Relaxed structures: BiInSb2Te6

One point defect at a time was put into BiInSb2Te6: Te vacancy (site 5 of 6); Te vacancy (site 6 of 6). The perfect cell has 30 atoms. Its lattice was held, and the atoms relaxed.

BiInSb2Te6 (Imm2), relaxed in PBE (VASP):
{"group": "Imm2", "cell": {"a": 4.478, "b": 6.349, "c": 23.134}, "sites": [["Bi", "2b", 0, 0.5, 0.6988], ["In", "2b", 0, 0.5, 0.9017], ["Sb", "2b", 0, 0.5, 0.1014], ["Sb", "2b", 0, 0.5, 0.3038], ["Te", "2a", 0, 0, 0.1047], ["Te", "2a", 0, 0, 0.3019], ["Te", "2a", 0, 0, 0.5051], ["Te", "2a", 0, 0, 0.6962], ["Te", "2a", 0, 0, 0.8916], ["Te", "2b", 0, 0.5, 0.4947]]}

A neutral Te vacancy (site 5 of 6) in BiInSb2Te6 (Imm2), 30-atom cell, relaxed in PBE (VASP):
29
Lattice="4.4785 6.3495 0 8.9569 -6.3495 0 -2.2392 -3.1747 -11.5669" pbc="T T T"
Te 9.021 -6.177 -11.526
Te 4.414 -0.173 -11.526
Sb 2.239 0 -9.328
Sb 6.703 -6.355 -9.24
Sb 6.732 0.005 -9.24
Te 2.185 -3.158 -9.11
Te 6.718 -3.175 -9.128
Te 2.293 3.158 -9.11
Te 8.806 -6.352 -7.205
Te 4.629 0.003 -7.205
Te 8.957 0 -7.061
Bi 4.482 -3.175 -6.979
Bi 8.953 -3.175 -6.979
Bi 4.478 3.175 -6.907
Sb 6.701 -6.379 -4.556
Te 6.718 -3.175 -4.615
Sb 2.239 0 -4.569
Sb 6.734 0.029 -4.556
Te 2.32 -3.195 -4.49
Te 11.115 -3.154 -4.49
Te 8.957 0 -2.576
Te 0.071 0.02 -2.546
Te 4.407 -0.02 -2.546
In 4.478 3.175 -2.403
In 4.97 -3.206 -1.801
In 8.465 -3.144 -1.801
Te 2.239 0 -0.199
Te 6.672 0.035 -0.18
Te 11.242 -0.035 -0.18

A neutral Te vacancy (site 6 of 6) in BiInSb2Te6 (Imm2), 30-atom cell, relaxed in PBE (VASP):
29
Lattice="4.4785 6.3495 0 8.9569 -6.3495 0 -2.2392 -3.1747 -11.5669" pbc="T T T"
Te 4.461 -6.129 -11.415
Te 0.018 -0.22 -11.415
Te 4.478 0 -11.41
Sb 6.718 -6.349 -9.172
Te 6.769 -3.162 -9.157
Te 11.144 -3.187 -9.157
Sb 2.245 -0.006 -9.239
Sb 6.712 0.006 -9.239
Te 2.239 -3.175 -9.09
Bi 4.492 -3.161 -6.978
Bi 8.957 -3.175 -6.981
Te 0.003 0.003 -7.042
Te 8.954 -0.003 -7.042
Bi 4.465 3.161 -6.978
Te 4.478 0 -6.922
Sb 6.718 -6.349 -4.557
Te 2.239 -3.175 -4.648
Te 6.716 -3.172 -4.591
Te 2.241 3.172 -4.591
Sb 2.215 0.007 -4.525
Sb 6.742 -0.007 -4.525
Te 8.889 -6.342 -2.557
Te 9.025 -0.007 -2.557
Te 4.478 0 -2.53
In 4.46 -3.199 -2.265
In 8.957 -3.175 -2.287
In 4.497 3.199 -2.265
Te 6.719 -0.09 -0.115
Te 2.238 0.09 -0.115
